Relaxed structures: Ag

In pure Ag, a fraction x of the Ag atoms was replaced by Pd. Every composition used one cell of 8 atoms, and the atoms and the lattice relaxed.

Ag (Cmcm), relaxed in r2SCAN (doubtful: the k-mesh, or the interpolation on it, may be too coarse):
{"group": "Cmcm", "cell": {"a": 2.883, "b": 5.038, "c": 9.529}, "sites": [["Ag", "4a", 0, 0, 0], ["Ag", "4c", 0, 0.3314, 0.25]]}

Ag5Pd3 (C2/m), relaxed in PBEsol:
{"group": "C2/m", "cell": {"a": 19.037, "b": 2.823, "c": 4.854, "beta": 104.53}, "sites": [["Ag", "2d", 0, 0.5, 0.5], ["Ag", "4i", 0.1238, 0.5, 0.9619], ["Ag", "4i", 0.2491, 0.5, 0.7479], ["Pd", "2a", 0, 0, 0], ["Pd", "4i", 0.1247, 0, 0.4602]]}

Ag3Pd5 (Imm2), relaxed in r2SCAN:
{"group": "Imm2", "cell": {"a": 2.785, "b": 18.466, "c": 4.897}, "sites": [["Ag", "2a", 0, 0, 0.6728], ["Ag", "4d", 0, 0.1252, 0.0004], ["Pd", "2b", 0, 0.5, 0.679], ["Pd", "4d", 0, 0.2494, 0.3239], ["Pd", "4d", 0, 0.3732, 0.9998]]}

Ag3Pd5 (Imm2), relaxed in PBEsol:
{"group": "Imm2", "cell": {"a": 2.758, "b": 18.285, "c": 4.849}, "sites": [["Ag", "2a", 0, 0, 0.3265], ["Ag", "4d", 0, 0.1251, 0.9999], ["Pd", "2b", 0, 0.5, 0.3204], ["Pd", "4d", 0, 0.2493, 0.676], ["Pd", "4d", 0, 0.3731, 0.0006]]}

AgPd7 (C2/m), relaxed in r2SCAN:
{"group": "C2/m", "cell": {"a": 18.884, "b": 2.755, "c": 4.826, "beta": 104.3}, "sites": [["Ag", "2d", 0, 0.5, 0.5], ["Pd", "2a", 0, 0, 0], ["Pd", "4i", 0.1255, 0.5, 0.2963], ["Pd", "4i", 0.1262, 0, 0.8025], ["Pd", "4i", 0.2493, 0.5, 0.7482]]}

AgPd7 (C2/m), relaxed in PBEsol:
{"group": "C2/m", "cell": {"a": 18.716, "b": 2.735, "c": 4.779, "beta": 104.42}, "sites": [["Ag", "2d", 0, 0.5, 0.5], ["Pd", "2a", 0, 0, 0], ["Pd", "4i", 0.1254, 0.5, 0.2941], ["Pd", "4i", 0.1263, 0, 0.8001], ["Pd", "4i", 0.2494, 0.5, 0.7483]]}

Pd (Cmcm), relaxed in r2SCAN:
{"group": "Cmcm", "cell": {"a": 2.761, "b": 4.761, "c": 9.098}, "sites": [["Pd", "4a", 0, 0, 0], ["Pd", "4c", 0, 0.3354, 0.25]]}
